Crystal record: Ta2NiSi2 (C2/m)

The starting structure is a calculated one from the Open Quantum Materials Database.

Method
The geometry is from r2SCAN (VASP, 450 eV cutoff) under symmetry constraints. Values from the machine-learned potential MACE-MPA-0 follow a separate relaxation.

Computing times, on virtual CPUs of a shared Intel Xeon server
Method | k-points | One run
r2SCAN (VASP) | 10×10×4 | not given
r2SCAN (GPAW) | 10×10×4 | 16 min on 8 CPUs
r2SCAN+rVV10 (VASP) | 10×10×4 | not given
TASK (VASP) | 10×10×4 | not given
HSE06 (VASP) | 10×10×4 | not given
MACE-MPA-0 | n/a | under 1 s on 1 CPU
PBEsol+DMFT (w2dynamics) | 10×10×10 | not given
One run is the wall time to compute the 10-atom cell from scratch, at fixed geometry with those k-points, plus any analysis of its bands, orbitals and charges, which differs between methods. HSE06 (VASP) takes its exact exchange from every second k-point along each axis. DMFT's k-points and times are for primitive cells, which can have fewer atoms, and one run covers its bands and all the iterations of its loop.

The properties listed below are for a state with no moment on Ni. The density of states is a broadened average over interpolated bands, and can be 20% or more from the value at the Fermi level itself.

Structure
Monoclinic, C2/m (No. 12), with a = 9.484 Å, b = 3.685 Å, c = 9.071 Å, β = 118.0°
Si 4i (0.646, 0, 0.063), 4i (0.524, 0, 0.385)
Ni 4i (0.291, 0, 0.153)
Ta 4i (0.015, 0, 0.178), 4i (0.194, 0, 0.603)

Properties
Property | Method and value
Formation energy (eV/atom) | r2SCAN gives −0.656, MACE-MPA-0 gives −0.621
Volume per atom (Å³) | r2SCAN gives 13.99, MACE-MPA-0 gives 14.00
Bulk modulus (GPa) | MACE-MPA-0 gives 237
Density of states at E_F (states/eV per atom) | r2SCAN gives 0.16

It has no band gap in r2SCAN, and the states at the Fermi level are mainly Ta d and Ni d. It has none in HSE06 either. Dynamical mean-field theory (PBEsol+DMFT in w2dynamics; U = 8.5 eV and J = 0.93 eV on Ni d) describes the paramagnet at 600 K. Such results depend on U and J. The paramagnet is a Fermi liquid. It has a mass enhancement of 1.0 and no large unscreened d moment.

Stability
At 0 K, MACE-MPA-0 finds no imaginary vibration in a supercell of 40 atoms.